Mn4N (P-43m)

This crystal was built from Fe4N (P-43m) by replacing Fe by Mn.

How was it computed?
PBEsol: plane-wave DFT (VASP), gave the structure
PET-OMat-S: machine-learned potential, relaxed for itself
r2SCAN: meta-GGA DFT (VASP), at the PBEsol geometry

Computing times, on virtual CPUs of a shared server
Method | k-points | One run
PBEsol (VASP) | 10×10×10 | 67 s on 1 CPU
r2SCAN (VASP) | 10×10×10 | 10 min on 1 CPU
PET-OMat-S | n/a | under 1 s on 1 CPU
One run is the wall time to compute the 5-atom cell from scratch, at fixed geometry with those k-points, plus any analysis of its bands, orbitals and charges, which differs between methods.

A machine-learned potential finds that this structure, once disturbed, distorts and gains at least 275 meV per atom. The density of states is a broadened average over interpolated bands, and can be 20% or more from the value at the Fermi level itself. The properties listed below are for a state without spin. A further run found that under PBEsol a magnetic state lies lower, so the missing moment comes from the set-up and isn't that functional's prediction. The formation energy's elemental references include antiferromagnetic fcc Mn.

Where are the atoms?
The crystal is cubic (P-43m). Its primitive cell in JSON:
{"lattice_angstrom": [[3.6988, 0.0, 0.0], [0.0, 3.6988, 0.0], [0.0, 0.0, 3.6988]], "species": ["N", "Mn", "Mn", "Mn", "Mn"], "fractional": [[0.0, 0.0, 0.0], [0.2787, 0.2787, 0.2787], [0.2787, 0.7213, 0.7213], [0.7213, 0.7213, 0.2787], [0.7213, 0.2787, 0.7213]]}

What does the calculation predict?
Method | Formation energy (eV/atom) | Volume per atom (Å³) | Density of states at E_F (states/eV per atom)
PBEsol | 0.117 | 10.12 | 1.31
PET-OMat-S | 0.083 | 11.16 | n/a
r2SCAN | n/a | n/a | 1.18

It has no band gap in PBEsol, and the states at the Fermi level are mainly Mn d. In GPAW, PBEsol gives a formation energy of 0.160 eV/atom.

What has been measured?
A sample of this composition has been made, with a cell that fits Pm-3m (Takei et al., 1962).

What is known of its stability?
At 0 K, PET-OMat-S finds it unstable against strain. In PBEsol it is unstable against its elements, as long as it has no moment.